Relaxed structures: Ca4SnGeTe6

In Ca4SnGeTe6, every Te atom was replaced by S or Se. Each began in the structure of Ca4SnGeTe6, and the atoms and the lattice relaxed within its symmetry.

Ca4SnGeS6 (C2/m), unstable to distortion according to a learned potential, relaxed in PBEsol (our DFT code):
{"group": "C2/m", "cell": {"a": 6.878, "b": 11.973, "c": 6.874, "beta": 109.34}, "sites": [["Ca", "4g", 0, 0.3355, 0], ["Ca", "4h", 0, 0.1665, 0.5], ["Ge", "2a", 0, 0, 0], ["S", "4i", 0.2415, 0, 0.7561], ["S", "8j", 0.2421, 0.1671, 0.2437], ["Sn", "2d", 0, 0.5, 0.5]]}

Ca4SnGeS6 (C2/m), unstable to distortion according to a learned potential, relaxed in r2SCAN (our DFT code):
{"group": "C2/m", "cell": {"a": 6.955, "b": 12.103, "c": 6.951, "beta": 109.29}, "sites": [["Ca", "4g", 0, 0.3352, 0], ["Ca", "4h", 0, 0.1661, 0.5], ["Ge", "2a", 0, 0, 0], ["S", "4i", 0.2424, 0, 0.756], ["S", "8j", 0.243, 0.1674, 0.2445], ["Sn", "2d", 0, 0.5, 0.5]]}

Ca4SnGeS6 (C2/m), unstable to distortion according to a learned potential, relaxed in LDA (CP2K):
{"group": "C2/m", "cell": {"a": 6.828, "b": 11.887, "c": 6.823, "beta": 109.35}, "sites": [["Ca", "4g", 0, 0.3356, 0], ["Ca", "4h", 0, 0.1665, 0.5], ["Ge", "2a", 0, 0, 0], ["S", "4i", 0.2413, 0, 0.7562], ["S", "8j", 0.2422, 0.167, 0.2435], ["Sn", "2d", 0, 0.5, 0.5]]}

Ca4SnGeSe6 (C2/m), relaxed in PBEsol (our DFT code):
{"group": "C2/m", "cell": {"a": 7.155, "b": 12.46, "c": 7.15, "beta": 109.32}, "sites": [["Ca", "4g", 0, 0.3357, 0], ["Ca", "4h", 0, 0.1671, 0.5], ["Ge", "2a", 0, 0, 0], ["Se", "4i", 0.2416, 0, 0.7554], ["Se", "8j", 0.2419, 0.1657, 0.2432], ["Sn", "2d", 0, 0.5, 0.5]]}

Ca4SnGeSe6 (C2/m), relaxed in r2SCAN (our DFT code):
{"group": "C2/m", "cell": {"a": 7.236, "b": 12.596, "c": 7.232, "beta": 109.27}, "sites": [["Ca", "4g", 0, 0.3354, 0], ["Ca", "4h", 0, 0.1666, 0.5], ["Ge", "2a", 0, 0, 0], ["Se", "4i", 0.2426, 0, 0.7554], ["Se", "8j", 0.2428, 0.1661, 0.2442], ["Sn", "2d", 0, 0.5, 0.5]]}

Ca4SnGeSe6 (C2/m), relaxed in LDA (CP2K):
{"group": "C2/m", "cell": {"a": 7.094, "b": 12.359, "c": 7.091, "beta": 109.31}, "sites": [["Ca", "4g", 0, 0.3358, 0], ["Ca", "4h", 0, 0.1669, 0.5], ["Ge", "2a", 0, 0, 0], ["Se", "4i", 0.242, 0, 0.7552], ["Se", "8j", 0.2423, 0.1658, 0.2435], ["Sn", "2d", 0, 0.5, 0.5]]}
